TiNbV2N4 (P3m1)

The starting structure is that of NbN (P6_3mc), with 1/2 of the Nb replaced by V and 1/4 of the Nb replaced by Ti in one ordered arrangement.

We optimised the atoms and lattice with plane-wave PBEsol in VASP, keeping the symmetry. For comparison we relaxed it with the machine-learned potential PET-OMat-S and LDA (Quantum ESPRESSO).

Computing times, on virtual CPUs of a shared server
Method | k-points | One run
PBEsol (VASP) | 12×12×4 | not given
LDA (Quantum ESPRESSO) | 12×12×4 | 3 min on 8 CPUs
r2SCAN (Quantum ESPRESSO) | 12×12×4 | 7 min on 8 CPUs
PET-OMat-S | n/a | under 1 s on 1 CPU
One run is the wall time to compute the 8-atom cell from scratch, at fixed geometry with those k-points, plus any analysis of its bands, orbitals and charges, which differs between methods.

The density of states is a broadened average over interpolated bands, and can be 20% or more from the value at the Fermi level itself.

The crystal is trigonal (P3m1). Its primitive cell in extended XYZ format, in Å:
8
Lattice="-1.7342 3.0038 0 -1.7342 -3.0038 0 0 0 8.2719" pbc="T T T"
N -1.734 -1.001 1.906
N -1.734 1.001 3.868
N -1.734 -1.001 5.902
N -1.734 1.001 8.052
Ti -1.734 1.001 5.889
V -1.734 1.001 1.897
V -1.734 -1.001 3.868
Nb -1.734 -1.001 8.076

Method | Formation energy (eV/atom) | Volume per atom (Å³) | Bulk modulus (GPa) | Density of states at E_F (states/eV per atom)
PBEsol | −1.331 | 10.77 | n/a | 0.46
PET-OMat-S | −1.169 | 11.21 | 236 | n/a
LDA | −1.554 | 10.55 | n/a | 0.44

It has no band gap in PBEsol. The tight-binding model GFN1-xTB has no result, as it relaxes the parent to another structure.

At 0 K, PET-OMat-S finds no imaginary vibration in a supercell of 32 atoms.